Relaxed structures: Co2PtPdSi2

Superlattices of Co2PtPdSi2 and Co2PtPdCu2 were built with (001) interfaces. Each has n planes of Si and then n of Cu, and n was varied. Each stands free: its atoms and lattice relaxed, so the two kinds of layer share one in-plane lattice. The two pure crystals are given unstrained, in the same structure.

Co2PtPdSi2 (P-4m2), relaxed in PBEsol (VASP):
{"group": "P-4m2", "cell": {"a": 3.849, "c": 5.449}, "sites": [["Co", "1b", 0.5, 0.5, 0], ["Co", "1d", 0, 0, 0.5], ["Pd", "1a", 0, 0, 0], ["Pt", "1c", 0.5, 0.5, 0.5], ["Si", "2g", 0, 0.5, 0.7498]]}

Co2PtPdCuSi (Pmm2), 3 + 3 superlattice, spin-polarized, relaxed in PBEsol (VASP):
{"group": "Pmm2", "cell": {"a": 3.853, "b": 3.873, "c": 16.744}, "sites": [["Co", "1a", 0, 0, 0.1645], ["Co", "1a", 0, 0, 0.4987], ["Co", "1a", 0, 0, 0.84], ["Co", "1d", 0.5, 0.5, 0.0023], ["Co", "1d", 0.5, 0.5, 0.3275], ["Co", "1d", 0.5, 0.5, 0.6686], ["Cu", "1b", 0, 0.5, 0.5837], ["Cu", "1c", 0.5, 0, 0.4121], ["Cu", "1c", 0.5, 0, 0.7538], ["Pd", "1a", 0, 0, 0.0021], ["Pd", "1a", 0, 0, 0.3246], ["Pd", "1a", 0, 0, 0.6686], ["Pt", "1d", 0.5, 0.5, 0.1646], ["Pt", "1d", 0.5, 0.5, 0.4971], ["Pt", "1d", 0.5, 0.5, 0.8413], ["Si", "1b", 0, 0.5, 0.2458], ["Si", "1b", 0, 0.5, 0.9211], ["Si", "1c", 0.5, 0, 0.0836]]}

Co2PtPdCuSi (P-4m2), 4 + 4 superlattice, spin-polarized, unstable to distortion according to a learned potential, relaxed in PBEsol (VASP):
{"group": "P-4m2", "cell": {"a": 3.864, "c": 22.306}, "sites": [["Co", "1a", 0, 0, 0], ["Co", "1d", 0, 0, 0.5], ["Co", "2e", 0, 0, 0.2563], ["Co", "2f", 0.5, 0.5, 0.1275], ["Co", "2f", 0.5, 0.5, 0.3783], ["Cu", "2g", 0, 0.5, 0.0643], ["Cu", "2g", 0, 0.5, 0.8082], ["Pd", "2e", 0, 0, 0.1284], ["Pd", "2e", 0, 0, 0.3782], ["Pt", "1b", 0.5, 0.5, 0], ["Pt", "1c", 0.5, 0.5, 0.5], ["Pt", "2f", 0.5, 0.5, 0.2577], ["Si", "2g", 0, 0.5, 0.3173], ["Si", "2g", 0, 0.5, 0.5605]]}
